Relaxed structures: Au5Sn

In Au5Sn, one Au atom in 20 (next to 9 Au and 3 Sn) was replaced by Mn, Fe or Ga. All runs used one cell of 24 atoms, in which the atoms and the lattice relaxed.

Mn substituting for Au (next to 9 Au and 3 Sn) in Au5Sn (R32), 1 in 20, spin-polarized, relaxed in r2SCAN (doubtful: the k-mesh, or the interpolation on it, may be too coarse):
{"group": "R3", "cell": {"a": 10.262, "c": 14.471}, "sites": [["Au", "3a", 0, 0, 0.8327], ["Au", "9b", 0.0014, 0.6614, 0.9998], ["Au", "9b", 0.0042, 0.501, 0.1698], ["Au", "9b", 0.0101, 0.5078, 0.8298], ["Au", "9b", 0.1657, 0.008, 0.0058], ["Au", "9b", 0.1665, 0.0012, 0.329], ["Au", "9b", 0.1668, 0.4972, 0.3324], ["Mn", "3a", 0, 0, 0.1694], ["Sn", "3a", 0, 0, 0.4972], ["Sn", "9b", 0.01, 0.503, 0.5003]]}

Mn substituting for Au (next to 9 Au and 3 Sn) in Au5Sn (R32), 1 in 20, spin-polarized, relaxed in PBEsol (doubtful: the k-mesh, or the interpolation on it, may be too coarse):
{"group": "R3", "cell": {"a": 10.15, "c": 14.347}, "sites": [["Au", "3a", 0, 0, 0.8314], ["Au", "9b", 0.0002, 0.6625, 0.0001], ["Au", "9b", 0.0006, 0.1655, 0.3298], ["Au", "9b", 0.003, 0.5, 0.1703], ["Au", "9b", 0.0086, 0.5066, 0.8298], ["Au", "9b", 0.164, 0.0039, 0.004], ["Au", "9b", 0.1666, 0.4957, 0.3329], ["Mn", "3a", 0, 0, 0.1688], ["Sn", "3a", 0, 0, 0.4986], ["Sn", "9b", 0.0058, 0.5014, 0.5001]]}

Mn substituting for Au (next to 9 Au and 3 Sn) in Au5Sn (R32), 1 in 20, spin-polarized, relaxed in HSE06 (doubtful: the k-mesh, or the interpolation on it, may be too coarse):
{"group": "R3", "cell": {"a": 10.277, "c": 14.45}, "sites": [["Au", "3a", 0, 0, 0.8328], ["Au", "9b", 0.0004, 0.1665, 0.3301], ["Au", "9b", 0.0021, 0.6709, 0.3332], ["Au", "9b", 0.0035, 0.5018, 0.1698], ["Au", "9b", 0.0077, 0.5059, 0.8306], ["Au", "9b", 0.1656, 0.0058, 0.0048], ["Au", "9b", 0.1682, 0.4968, 0.3324], ["Mn", "3a", 0, 0, 0.1694], ["Sn", "3a", 0, 0, 0.4972], ["Sn", "9b", 0.0107, 0.5026, 0.4994]]}

Mn substituting for Au (next to 9 Au and 3 Sn) in Au5Sn (R32), 1 in 20, spin-polarized, relaxed in HSE12 (doubtful: the k-mesh, or the interpolation on it, may be too coarse):
{"group": "R3", "cell": {"a": 10.273, "c": 14.439}, "sites": [["Au", "3a", 0, 0, 0.8332], ["Au", "9b", 0.0001, 0.1666, 0.3303], ["Au", "9b", 0.0018, 0.6708, 0.3331], ["Au", "9b", 0.0034, 0.5019, 0.1696], ["Au", "9b", 0.0073, 0.5055, 0.8309], ["Au", "9b", 0.1658, 0.0057, 0.0047], ["Au", "9b", 0.1683, 0.4973, 0.3323], ["Mn", "3a", 0, 0, 0.1694], ["Sn", "3a", 0, 0, 0.497], ["Sn", "9b", 0.011, 0.5025, 0.4992]]}

Fe substituting for Au (next to 9 Au and 3 Sn) in Au5Sn (R32), 1 in 20, spin-polarized, relaxed in r2SCAN (doubtful: the k-mesh, or the interpolation on it, may be too coarse):
{"group": "R3", "cell": {"a": 10.186, "c": 14.601}, "sites": [["Au", "3a", 0, 0, 0.8313], ["Au", "9b", 0.0003, 0.1651, 0.3301], ["Au", "9b", 0.0039, 0.4998, 0.1695], ["Au", "9b", 0.0042, 0.6707, 0.3333], ["Au", "9b", 0.0128, 0.51, 0.8297], ["Au", "9b", 0.1644, 0.0048, 0.0036], ["Au", "9b", 0.1661, 0.4972, 0.3332], ["Fe", "3a", 0, 0, 0.1691], ["Sn", "3a", 0, 0, 0.4991], ["Sn", "9b", 0.0026, 0.4987, 0.5008]]}

Fe substituting for Au (next to 9 Au and 3 Sn) in Au5Sn (R32), 1 in 20, spin-polarized, relaxed in PBEsol (doubtful: the k-mesh, or the interpolation on it, may be too coarse):
{"group": "R3", "cell": {"a": 10.101, "c": 14.404}, "sites": [["Au", "3a", 0, 0, 0.831], ["Au", "9b", 0.0012, 0.4984, 0.1701], ["Au", "9b", 0.0021, 0.1655, 0.33], ["Au", "9b", 0.0054, 0.6702, 0.3333], ["Au", "9b", 0.0073, 0.5058, 0.8289], ["Au", "9b", 0.1623, 0.0016, 0.0029], ["Au", "9b", 0.1651, 0.4963, 0.3339], ["Fe", "3a", 0, 0, 0.1693], ["Sn", "3a", 0, 0, 0.4995], ["Sn", "9b", 0.1666, 0.336, 0.8343]]}

Fe substituting for Au (next to 9 Au and 3 Sn) in Au5Sn (R32), 1 in 20, spin-polarized, relaxed in HSE06 (doubtful: the k-mesh, or the interpolation on it, may be too coarse):
{"group": "R3", "cell": {"a": 10.245, "c": 14.481}, "sites": [["Au", "3a", 0, 0, 0.8319], ["Au", "9b", 0.0003, 0.1662, 0.3304], ["Au", "9b", 0.0019, 0.6646, 0.9998], ["Au", "9b", 0.0039, 0.5017, 0.1695], ["Au", "9b", 0.0116, 0.5089, 0.8304], ["Au", "9b", 0.1657, 0.0064, 0.0044], ["Au", "9b", 0.1679, 0.497, 0.3322], ["Fe", "3a", 0, 0, 0.1697], ["Sn", "3a", 0, 0, 0.498], ["Sn", "9b", 0.0082, 0.5003, 0.5001]]}

Fe substituting for Au (next to 9 Au and 3 Sn) in Au5Sn (R32), 1 in 20, spin-polarized, relaxed in HSE12 (doubtful: the k-mesh, or the interpolation on it, may be too coarse):
{"group": "R3", "cell": {"a": 10.249, "c": 14.453}, "sites": [["Au", "3a", 0, 0, 0.8327], ["Au", "9b", 0, 0.1663, 0.3302], ["Au", "9b", 0.0017, 0.6702, 0.3331], ["Au", "9b", 0.0034, 0.5016, 0.1693], ["Au", "9b", 0.0102, 0.5082, 0.8308], ["Au", "9b", 0.1657, 0.0058, 0.0048], ["Au", "9b", 0.1684, 0.4974, 0.332], ["Fe", "3a", 0, 0, 0.1698], ["Sn", "3a", 0, 0, 0.4975], ["Sn", "9b", 0.0093, 0.5007, 0.4998]]}

Ga substituting for Au (next to 9 Au and 3 Sn) in Au5Sn (R32), 1 in 20, relaxed in r2SCAN (doubtful: the k-mesh, or the interpolation on it, may be too coarse):
{"group": "R3", "cell": {"a": 10.355, "c": 14.258}, "sites": [["Au", "3a", 0, 0, 0.8335], ["Au", "9b", 0.002, 0.6613, 0.9995], ["Au", "9b", 0.0046, 0.5043, 0.8287], ["Au", "9b", 0.0047, 0.4989, 0.1689], ["Au", "9b", 0.1667, 0.4983, 0.9935], ["Au", "9b", 0.1677, 0.0126, 0.0081], ["Au", "9b", 0.1678, 0.4968, 0.3322], ["Ga", "3a", 0, 0, 0.1711], ["Sn", "3a", 0, 0, 0.4975], ["Sn", "9b", 0.0162, 0.5099, 0.5018]]}

Ga substituting for Au (next to 9 Au and 3 Sn) in Au5Sn (R32), 1 in 20, relaxed in PBEsol (doubtful: the k-mesh, or the interpolation on it, may be too coarse):
{"group": "R3", "cell": {"a": 10.236, "c": 14.189}, "sites": [["Au", "3a", 0, 0, 0.8317], ["Au", "9b", 0.0024, 0.6639, 0.9997], ["Au", "9b", 0.0052, 0.5011, 0.1698], ["Au", "9b", 0.0075, 0.5049, 0.8293], ["Au", "9b", 0.166, 0.4993, 0.9963], ["Au", "9b", 0.1662, 0.0081, 0.0048], ["Au", "9b", 0.1686, 0.4956, 0.3323], ["Ga", "3a", 0, 0, 0.172], ["Sn", "3a", 0, 0, 0.4984], ["Sn", "9b", 0.0138, 0.5074, 0.5004]]}

Ga substituting for Au (next to 9 Au and 3 Sn) in Au5Sn (R32), 1 in 20, relaxed in HSE06 (doubtful: the k-mesh, or the interpolation on it, may be too coarse):
{"group": "R3", "cell": {"a": 10.341, "c": 14.292}, "sites": [["Au", "3a", 0, 0, 0.833], ["Au", "9b", 0.0017, 0.6641, 0.9997], ["Au", "9b", 0.0046, 0.4996, 0.169], ["Au", "9b", 0.0049, 0.5044, 0.83], ["Au", "9b", 0.1661, 0.0073, 0.0061], ["Au", "9b", 0.167, 0.0008, 0.3283], ["Au", "9b", 0.1684, 0.496, 0.3325], ["Ga", "3a", 0, 0, 0.1704], ["Sn", "3a", 0, 0, 0.4983], ["Sn", "9b", 0.0148, 0.5084, 0.5006]]}

Ga substituting for Au (next to 9 Au and 3 Sn) in Au5Sn (R32), 1 in 20, relaxed in HSE12 (doubtful: the k-mesh, or the interpolation on it, may be too coarse):
{"group": "R3", "cell": {"a": 10.333, "c": 14.277}, "sites": [["Au", "3a", 0, 0, 0.8331], ["Au", "9b", 0.0011, 0.6644, 0.9997], ["Au", "9b", 0.0039, 0.5044, 0.8304], ["Au", "9b", 0.0041, 0.4993, 0.1687], ["Au", "9b", 0.1658, 0.0059, 0.0062], ["Au", "9b", 0.1667, 0.001, 0.3281], ["Au", "9b", 0.168, 0.4961, 0.3325], ["Ga", "3a", 0, 0, 0.1698], ["Sn", "3a", 0, 0, 0.4984], ["Sn", "9b", 0.0146, 0.5081, 0.5005]]}
